Relaxed structures: TaB2

Hydrostatic pressure was applied to TaB2. The atoms and the lattice relaxed at each pressure.

TaB2 (P6/mmm), at 3 GPa, relaxed in PBEsol (VASP):
{"group": "P6/mmm", "cell": {"a": 3.079, "c": 3.276}, "sites": [["B", "2d", "1/3", "2/3", 0.5], ["Ta", "1a", 0, 0, 0]]}

TaB2 (P6/mmm), at 3 GPa, relaxed in PBE (GPAW):
{"group": "P6/mmm", "cell": {"a": 3.09, "c": 3.317}, "sites": [["B", "2d", "1/3", "2/3", 0.5], ["Ta", "1a", 0, 0, 0]]}

TaB2 (P6/mmm), at 6 GPa, relaxed in PBEsol (VASP):
{"group": "P6/mmm", "cell": {"a": 3.071, "c": 3.265}, "sites": [["B", "2d", "1/3", "2/3", 0.5], ["Ta", "1a", 0, 0, 0]]}

TaB2 (P6/mmm), at 9 GPa, relaxed in PBEsol (VASP):
{"group": "P6/mmm", "cell": {"a": 3.063, "c": 3.254}, "sites": [["B", "2d", "1/3", "2/3", 0.5], ["Ta", "1a", 0, 0, 0]]}

TaB2 (P6/mmm), at 9 GPa, relaxed in PBE (GPAW):
{"group": "P6/mmm", "cell": {"a": 3.073, "c": 3.292}, "sites": [["B", "2d", "1/3", "2/3", 0.5], ["Ta", "1a", 0, 0, 0]]}
